Crystal record: In4AlP2As3 (Cm)

The starting structure is that of InAs (F-43m), with 1/5 of the In replaced by Al and 2/5 of the As replaced by P in one ordered arrangement.

r2SCAN: meta-GGA DFT (VASP), gave the structure
PBE0: hybrid DFT (VASP), at the r2SCAN geometry
PBEsol: plane-wave DFT (VASP), relaxed for itself

Computing times, on virtual CPUs of a shared Intel Xeon server
Method | k-points | One run
r2SCAN (VASP) | 6×4×6 | not given
PBEsol (VASP) | 6×4×6 | not given
r2SCAN+D3(BJ) (GPAW) | 6×4×6 | 18 min on 6 CPUs
PBE0 (VASP) | 3×3×3 | not given
One run is the wall time to compute the 10-atom cell from scratch, at fixed geometry with those k-points, plus any analysis of its bands, orbitals and charges, which differs between methods.

The formation energy's elemental references include orthorhombic P.

Monoclinic, Cm (No. 8), with a = 21.845 Å, b = 4.189 Å, c = 5.931 Å, β = 105.7°
Al 2a (1/2, 0, 0.243)
P 2a (0.0013, 0, 0.032), 2a (0.1983, 0, 0.192)
As 2a (0.5937, 0, 0.584), 2a (0.8004, 0, 0.792), 2a (0.4062, 0, 0.396)
In 2a (0.0966, 0, 0.854), 2a (0.6976, 0, 0.438), 2a (0.2993, 0, 0.055), 2a (0.9066, 0, 0.663)

Al has 2 As at 2.46 and 2 P at 2.44 Å.

At 0 K, the machine-learned potential PET-OMAD-S finds no imaginary vibration in a supercell of 80 atoms.

Band gap (eV): r2SCAN gives 0.80, PBE0 gives 1.75, PBEsol gives 0.30
Formation energy (eV/atom): r2SCAN gives −0.429, PBEsol gives −0.245
Volume per atom (Å³): r2SCAN gives 26.12, PBEsol gives 25.89
Harmonic-mean electron mass (m_e): r2SCAN gives 0.064, PBEsol gives 0.032
Harmonic-mean hole mass (m_e): r2SCAN gives 0.15, PBEsol gives 0.07

In r2SCAN the gap is direct; the valence edge is mainly As p. The tight-binding model GFN1-xTB has no result, as it failed a test of convergence.